Relaxed structures: C6H11NO2

Hydrostatic pressure was applied to C6H11NO2. The atoms and the lattice relaxed at each pressure.

C6H11NO2 (Pna21), relaxed in rVV10 (our DFT code):
{"group": "Pna2_1", "cell": {"a": 10.764, "b": 6.162, "c": 9.34}, "sites": [["C", "4a", 0.0768, 0.1867, 0.8669], ["C", "4a", 0.0777, 0.1885, 0.1332], ["C", "4a", 0.1891, 0.2493, 0.5002], ["C", "4a", 0.1909, 0.039, 0.865], ["C", "4a", 0.1919, 0.0409, 0.1347], ["C", "4a", 0.1954, 0.8955, 0.0003], ["H", "4a", 0.0011, 0.4305, 0.9998], ["H", "4a", 0.0085, 0.9069, 0.6312], ["H", "4a", 0.0095, 0.9086, 0.3703], ["H", "4a", 0.0744, 0.2955, 0.7738], ["H", "4a", 0.0759, 0.2985, 0.2256], ["H", "4a", 0.1118, 0.7932, 0.001], ["H", "4a", 0.1593, 0.4236, 0.9991], ["H", "4a", 0.1876, 0.9396, 0.7674], ["H", "4a", 0.1895, 0.9431, 0.233], ["H", "4a", 0.223, 0.6401, 0.6391], ["H", "4a", 0.224, 0.638, 0.3589], ["N", "4a", 0.0777, 0.3243, 0.9996], ["O", "4a", 0.0829, 0.3399, 0.5009], ["O", "4a", 0.2037, 0.0436, 0.4993]]}

C6H11NO2 (Pna21), relaxed in HSE06+D3 (VASP):
{"group": "Pna2_1", "cell": {"a": 10.685, "b": 6.13, "c": 9.442}, "sites": [["C", "4a", 0.0777, 0.1917, 0.8704], ["C", "4a", 0.0781, 0.1926, 0.1295], ["C", "4a", 0.1901, 0.2535, 0.5001], ["C", "4a", 0.1914, 0.044, 0.868], ["C", "4a", 0.1919, 0.045, 0.1319], ["C", "4a", 0.1952, 0.9004, 0.0002], ["H", "4a", 0.0029, 0.4351, 0.9998], ["H", "4a", 0.008, 0.9034, 0.6274], ["H", "4a", 0.0084, 0.9042, 0.3733], ["H", "4a", 0.0749, 0.2996, 0.7786], ["H", "4a", 0.0756, 0.3011, 0.221], ["H", "4a", 0.1114, 0.7988, 0.0006], ["H", "4a", 0.1604, 0.4267, 0.9995], ["H", "4a", 0.1881, 0.9457, 0.7718], ["H", "4a", 0.1891, 0.9476, 0.2285], ["H", "4a", 0.2228, 0.6435, 0.6366], ["H", "4a", 0.2233, 0.6423, 0.3623], ["N", "4a", 0.0787, 0.3279, 0.9998], ["O", "4a", 0.0841, 0.3425, 0.5003], ["O", "4a", 0.2059, 0.0495, 0.4998]]}

C6H11NO2 (Pna21), at 2 GPa, relaxed in r2SCAN+D3(BJ) (our DFT code):
{"group": "Pna2_1", "cell": {"a": 10.54, "b": 5.968, "c": 9.032}, "sites": [["C", "4a", 0.0763, 0.1827, 0.8641], ["C", "4a", 0.0769, 0.1838, 0.1359], ["C", "4a", 0.1868, 0.2385, 0.5001], ["C", "4a", 0.1928, 0.0339, 0.8619], ["C", "4a", 0.1936, 0.0354, 0.1379], ["C", "4a", 0.1965, 0.8867, 0.0003], ["H", "4a", 0.0001, 0.5681, 0.4998], ["H", "4a", 0.0094, 0.9165, 0.6328], ["H", "4a", 0.0101, 0.9174, 0.368], ["H", "4a", 0.0725, 0.2942, 0.7686], ["H", "4a", 0.0734, 0.2962, 0.2309], ["H", "4a", 0.1115, 0.783, 0.0008], ["H", "4a", 0.1608, 0.4213, 0.9995], ["H", "4a", 0.1908, 0.933, 0.7616], ["H", "4a", 0.1924, 0.9357, 0.2388], ["H", "4a", 0.2205, 0.6381, 0.6409], ["H", "4a", 0.2212, 0.6363, 0.3576], ["N", "4a", 0.0769, 0.3224, 0.9997], ["O", "4a", 0.0801, 0.3321, 0.5001], ["O", "4a", 0.2007, 0.0284, 0.4999]]}

C6H11NO2 (Pna21), at 2 GPa, relaxed in rVV10 (our DFT code):
{"group": "Pna2_1", "cell": {"a": 10.577, "b": 6.046, "c": 9.036}, "sites": [["C", "4a", 0.0759, 0.1828, 0.8626], ["C", "4a", 0.0764, 0.1836, 0.1373], ["C", "4a", 0.1864, 0.2405, 0.5001], ["C", "4a", 0.1925, 0.034, 0.8606], ["C", "4a", 0.1931, 0.0351, 0.1392], ["C", "4a", 0.1966, 0.888, 0.0002], ["H", "4a", 0.0011, 0.5694, 0.4998], ["H", "4a", 0.0107, 0.9148, 0.6344], ["H", "4a", 0.0112, 0.9156, 0.3663], ["H", "4a", 0.0726, 0.2943, 0.7669], ["H", "4a", 0.0733, 0.2957, 0.2328], ["H", "4a", 0.1115, 0.7846, 0.0006], ["H", "4a", 0.16, 0.4209, 0.9996], ["H", "4a", 0.19, 0.9329, 0.76], ["H", "4a", 0.1911, 0.9348, 0.2403], ["H", "4a", 0.2206, 0.6368, 0.6438], ["H", "4a", 0.2211, 0.6355, 0.3551], ["N", "4a", 0.0764, 0.3215, 0.9998], ["O", "4a", 0.0786, 0.3334, 0.5001], ["O", "4a", 0.2001, 0.0308, 0.4999]]}

C6H11NO2 (Pna21), at 2 GPa, relaxed in HSE06+D3 (VASP):
{"group": "Pna2_1", "cell": {"a": 10.481, "b": 6.025, "c": 9.08}, "sites": [["C", "4a", 0.076, 0.1871, 0.8654], ["C", "4a", 0.0765, 0.1882, 0.1345], ["C", "4a", 0.1875, 0.245, 0.5002], ["C", "4a", 0.1923, 0.0383, 0.8628], ["C", "4a", 0.1928, 0.0395, 0.137], ["C", "4a", 0.1958, 0.893, 0.0002], ["H", "4a", 0.0005, 0.4351, 0.9998], ["H", "4a", 0.0108, 0.9101, 0.6319], ["H", "4a", 0.0113, 0.911, 0.3687], ["H", "4a", 0.0724, 0.2972, 0.7703], ["H", "4a", 0.073, 0.2988, 0.2293], ["H", "4a", 0.1103, 0.7904, 0.0006], ["H", "4a", 0.1612, 0.423, 0.9995], ["H", "4a", 0.1896, 0.9381, 0.7632], ["H", "4a", 0.1906, 0.9403, 0.2371], ["H", "4a", 0.2204, 0.6401, 0.6416], ["H", "4a", 0.2209, 0.6387, 0.3573], ["N", "4a", 0.0772, 0.3248, 0.9997], ["O", "4a", 0.0798, 0.3363, 0.5002], ["O", "4a", 0.2022, 0.0373, 0.5]]}

C6H11NO2 (Pna21), at 4 GPa, relaxed in r2SCAN+D3(BJ) (our DFT code):
{"group": "Pna2_1", "cell": {"a": 10.403, "b": 5.876, "c": 8.845}, "sites": [["C", "4a", 0.0761, 0.1801, 0.8614], ["C", "4a", 0.0766, 0.181, 0.1386], ["C", "4a", 0.1845, 0.2317, 0.4999], ["C", "4a", 0.1943, 0.0298, 0.8591], ["C", "4a", 0.195, 0.0309, 0.1408], ["C", "4a", 0.1977, 0.8808, 0.0002], ["H", "4a", 0.001, 0.5671, 0.4998], ["H", "4a", 0.0105, 0.9213, 0.6351], ["H", "4a", 0.0111, 0.922, 0.3657], ["H", "4a", 0.0716, 0.2938, 0.7643], ["H", "4a", 0.0725, 0.2954, 0.2353], ["H", "4a", 0.1116, 0.7761, 0.0006], ["H", "4a", 0.1622, 0.4198, 0.9997], ["H", "4a", 0.1924, 0.927, 0.7571], ["H", "4a", 0.1935, 0.929, 0.2432], ["H", "4a", 0.2179, 0.6347, 0.644], ["H", "4a", 0.2185, 0.6335, 0.3548], ["N", "4a", 0.0766, 0.3209, 0.9998], ["O", "4a", 0.0767, 0.3276, 0.4996], ["O", "4a", 0.1974, 0.0183, 0.5002]]}

C6H11NO2 (Pna21), at 6 GPa, relaxed in r2SCAN+D3(BJ) (our DFT code):
{"group": "Pna2_1", "cell": {"a": 10.301, "b": 5.796, "c": 8.715}, "sites": [["C", "4a", 0.0761, 0.1784, 0.8595], ["C", "4a", 0.0765, 0.1797, 0.1404], ["C", "4a", 0.1828, 0.226, 0.5002], ["C", "4a", 0.1956, 0.0269, 0.8571], ["C", "4a", 0.1961, 0.0282, 0.1428], ["C", "4a", 0.1987, 0.8766, 0.0002], ["H", "4a", 0.002, 0.566, 0.4997], ["H", "4a", 0.011, 0.9245, 0.6366], ["H", "4a", 0.0115, 0.9255, 0.3641], ["H", "4a", 0.0712, 0.2944, 0.7615], ["H", "4a", 0.0718, 0.296, 0.2383], ["H", "4a", 0.1118, 0.7711, 0.0006], ["H", "4a", 0.1631, 0.4192, 0.9994], ["H", "4a", 0.1935, 0.9223, 0.7541], ["H", "4a", 0.1947, 0.9245, 0.2463], ["H", "4a", 0.2159, 0.6331, 0.6459], ["H", "4a", 0.2163, 0.6316, 0.353], ["N", "4a", 0.0763, 0.3204, 0.9996], ["O", "4a", 0.0741, 0.3236, 0.4999], ["O", "4a", 0.1951, 0.0099, 0.5001]]}

C6H11NO2 (Pna21), at 6 GPa, relaxed in rVV10 (our DFT code):
{"group": "Pna2_1", "cell": {"a": 10.346, "b": 5.868, "c": 8.742}, "sites": [["C", "4a", 0.0756, 0.1789, 0.8585], ["C", "4a", 0.0761, 0.1798, 0.1415], ["C", "4a", 0.1825, 0.2283, 0.5001], ["C", "4a", 0.1952, 0.0275, 0.8562], ["C", "4a", 0.1958, 0.0286, 0.1437], ["C", "4a", 0.1988, 0.8784, 0.0002], ["H", "4a", 0.0033, 0.5674, 0.4998], ["H", "4a", 0.012, 0.9227, 0.6382], ["H", "4a", 0.0126, 0.9234, 0.3624], ["H", "4a", 0.071, 0.2947, 0.7603], ["H", "4a", 0.0717, 0.2962, 0.2393], ["H", "4a", 0.1117, 0.7733, 0.0006], ["H", "4a", 0.162, 0.4195, 0.9996], ["H", "4a", 0.1927, 0.9226, 0.7531], ["H", "4a", 0.1939, 0.9246, 0.2473], ["H", "4a", 0.216, 0.6329, 0.6483], ["H", "4a", 0.2165, 0.6316, 0.3506], ["N", "4a", 0.0756, 0.3198, 0.9998], ["O", "4a", 0.073, 0.3251, 0.4999], ["O", "4a", 0.1948, 0.0125, 0.5001]]}

C6H11NO2 (Pna21), at 6 GPa, relaxed in HSE06+D3 (VASP):
{"group": "Pna2_1", "cell": {"a": 10.253, "b": 5.856, "c": 8.718}, "sites": [["C", "4a", 0.0753, 0.1831, 0.8602], ["C", "4a", 0.0756, 0.1837, 0.1398], ["C", "4a", 0.1841, 0.2335, 0.5], ["C", "4a", 0.1943, 0.0313, 0.8573], ["C", "4a", 0.1946, 0.0319, 0.1425], ["C", "4a", 0.1973, 0.8829, 0.0001], ["H", "4a", 0.0014, 0.5629, 0.4999], ["H", "4a", 0.013, 0.918, 0.6364], ["H", "4a", 0.0133, 0.9184, 0.364], ["H", "4a", 0.0707, 0.2972, 0.7619], ["H", "4a", 0.0713, 0.2983, 0.2378], ["H", "4a", 0.1099, 0.7785, 0.0004], ["H", "4a", 0.1634, 0.4206, 0.9998], ["H", "4a", 0.1916, 0.9275, 0.7544], ["H", "4a", 0.1923, 0.9288, 0.2458], ["H", "4a", 0.2166, 0.6347, 0.6475], ["H", "4a", 0.217, 0.634, 0.3517], ["N", "4a", 0.0764, 0.3227, 0.9999], ["O", "4a", 0.0748, 0.3292, 0.5], ["O", "4a", 0.1969, 0.0198, 0.5]]}

C6H11NO2 (Pna21), at 8 GPa, relaxed in r2SCAN+D3(BJ) (our DFT code):
{"group": "Pna2_1", "cell": {"a": 10.213, "b": 5.729, "c": 8.616}, "sites": [["C", "4a", 0.0763, 0.1773, 0.858], ["C", "4a", 0.0766, 0.1783, 0.1418], ["C", "4a", 0.1812, 0.2213, 0.5001], ["C", "4a", 0.1967, 0.0243, 0.8556], ["C", "4a", 0.1971, 0.0252, 0.1444], ["C", "4a", 0.1995, 0.8726, 0.0002], ["H", "4a", 0.0026, 0.565, 0.4998], ["H", "4a", 0.0114, 0.9272, 0.6381], ["H", "4a", 0.0118, 0.9281, 0.3624], ["H", "4a", 0.0709, 0.2949, 0.7592], ["H", "4a", 0.0714, 0.2962, 0.2405], ["H", "4a", 0.1119, 0.7664, 0.0005], ["H", "4a", 0.1642, 0.4185, 0.9996], ["H", "4a", 0.1945, 0.9182, 0.7517], ["H", "4a", 0.1953, 0.9197, 0.2486], ["H", "4a", 0.2139, 0.6305, 0.648], ["H", "4a", 0.2143, 0.6294, 0.3512], ["N", "4a", 0.0762, 0.3199, 0.9997], ["O", "4a", 0.0721, 0.3207, 0.4999], ["O", "4a", 0.1928, 0.0026, 0.5002]]}

C6H11NO2 (Pna21), at 8 GPa, relaxed in rVV10 (our DFT code):
{"group": "Pna2_1", "cell": {"a": 10.263, "b": 5.795, "c": 8.648}, "sites": [["C", "4a", 0.0759, 0.178, 0.8571], ["C", "4a", 0.0762, 0.1785, 0.1428], ["C", "4a", 0.1811, 0.2233, 0.5], ["C", "4a", 0.1964, 0.0251, 0.8548], ["C", "4a", 0.1967, 0.0258, 0.1452], ["C", "4a", 0.1997, 0.8746, 0.0002], ["H", "4a", 0.0041, 0.5665, 0.4998], ["H", "4a", 0.0124, 0.9254, 0.6396], ["H", "4a", 0.0128, 0.9257, 0.361], ["H", "4a", 0.0709, 0.2957, 0.7583], ["H", "4a", 0.0714, 0.2969, 0.2413], ["H", "4a", 0.112, 0.7687, 0.0007], ["H", "4a", 0.1628, 0.4192, 0.9995], ["H", "4a", 0.1937, 0.9186, 0.751], ["H", "4a", 0.1946, 0.9201, 0.2494], ["H", "4a", 0.2141, 0.6307, 0.6499], ["H", "4a", 0.2144, 0.6299, 0.3491], ["N", "4a", 0.0754, 0.3195, 0.9998], ["O", "4a", 0.071, 0.3215, 0.4998], ["O", "4a", 0.1929, 0.005, 0.5001]]}

C6H11NO2 (Pna21), at 8 GPa, relaxed in HSE06+D3 (VASP):
{"group": "Pna2_1", "cell": {"a": 10.177, "b": 5.778, "c": 8.61}, "sites": [["C", "4a", 0.0753, 0.1815, 0.8585], ["C", "4a", 0.0756, 0.1819, 0.1414], ["C", "4a", 0.1828, 0.2279, 0.5], ["C", "4a", 0.1952, 0.0283, 0.8557], ["C", "4a", 0.1956, 0.0289, 0.1442], ["C", "4a", 0.1981, 0.8786, 0.0001], ["H", "4a", 0.0022, 0.5621, 0.4999], ["H", "4a", 0.0133, 0.9213, 0.638], ["H", "4a", 0.0137, 0.9217, 0.3623], ["H", "4a", 0.0704, 0.2976, 0.7594], ["H", "4a", 0.0709, 0.2986, 0.2402], ["H", "4a", 0.1101, 0.7732, 0.0004], ["H", "4a", 0.1642, 0.4197, 0.9998], ["H", "4a", 0.1925, 0.9228, 0.7518], ["H", "4a", 0.1932, 0.924, 0.2483], ["H", "4a", 0.2149, 0.6328, 0.6491], ["H", "4a", 0.2153, 0.6321, 0.3501], ["N", "4a", 0.0761, 0.322, 0.9999], ["O", "4a", 0.073, 0.3255, 0.5], ["O", "4a", 0.1948, 0.0113, 0.5001]]}
